Relaxed structures: Ag4SSe

In Ag4SSe, every Ag atom was replaced by Na, Cu or Au. Each began in the structure of Ag4SSe, and the atoms and the lattice relaxed within its symmetry.

Ag4SSe (Amm2), relaxed in r2SCAN (VASP) (doubtful: it relaxed to a cell whose proportions differ from the given one's by over 8%):
{"group": "Amm2", "cell": {"a": 7.372, "b": 4.765, "c": 7.353}, "sites": [["Ag", "2a", 0, 0, 0.8956], ["Ag", "2b", 0.5, 0, 0.0936], ["Ag", "4c", 0.2408, 0, 0.502], ["S", "2a", 0, 0, 0.2797], ["Se", "2b", 0.5, 0, 0.7271]]}

Na4SSe (started in Amm2), unstable to distortion according to a learned potential, relaxed in r2SCAN+D3(BJ) (GPAW):
{"group": "P-6m2", "cell": {"a": 4.708, "c": 6.454}, "sites": [["Na", "1b", 0, 0, 0.5], ["Na", "1e", "2/3", "1/3", 0], ["Na", "2h", "1/3", "2/3", 0.2453], ["S", "1a", 0, 0, 0], ["Se", "1f", "2/3", "1/3", 0.5]]}

Na4SSe (Amm2), unstable to distortion according to a learned potential, relaxed in r2SCAN (VASP):
{"group": "Amm2", "cell": {"a": 6.588, "b": 4.731, "c": 8.187}, "sites": [["Na", "2a", 0, 0, 0.8335], ["Na", "2b", 0.5, 0, 0.1663], ["Na", "4c", 0.2449, 0, 0.5001], ["S", "2a", 0, 0, 0.1668], ["Se", "2b", 0.5, 0, 0.8331]]}

Cu4SSe (Amm2), relaxed in r2SCAN (VASP):
{"group": "Amm2", "cell": {"a": 7.108, "b": 3.984, "c": 7.221}, "sites": [["Cu", "2a", 0, 0, 0.9924], ["Cu", "2b", 0.5, 0, 0.013], ["Cu", "4c", 0.2439, 0, 0.4948], ["S", "2a", 0, 0, 0.3164], ["Se", "2b", 0.5, 0, 0.6886]]}

Na4SSe (Amm2), held on the lattice of Ag4SSe, relaxed in PBE (VASP):
{"group": "Amm2", "cell": {"a": 7.916, "b": 4.651, "c": 7.712}, "sites": [["Na", "2a", 0, 0, 0.8425], ["Na", "2b", 0.5, 0, 0.1599], ["Na", "4c", 0.244, 0, 0.4973], ["S", "2a", 0, 0, 0.1839], ["Se", "2b", 0.5, 0, 0.8189]]}

Na4SSe (Amm2), held on the lattice of Ag4SSe, relaxed in r2SCAN (VASP):
{"group": "Amm2", "cell": {"a": 7.367, "b": 4.771, "c": 7.336}, "sites": [["Na", "2a", 0, 0, 0.843], ["Na", "2b", 0.5, 0, 0.1608], ["Na", "4c", 0.2447, 0, 0.497], ["S", "2a", 0, 0, 0.1946], ["Se", "2b", 0.5, 0, 0.8077]]}
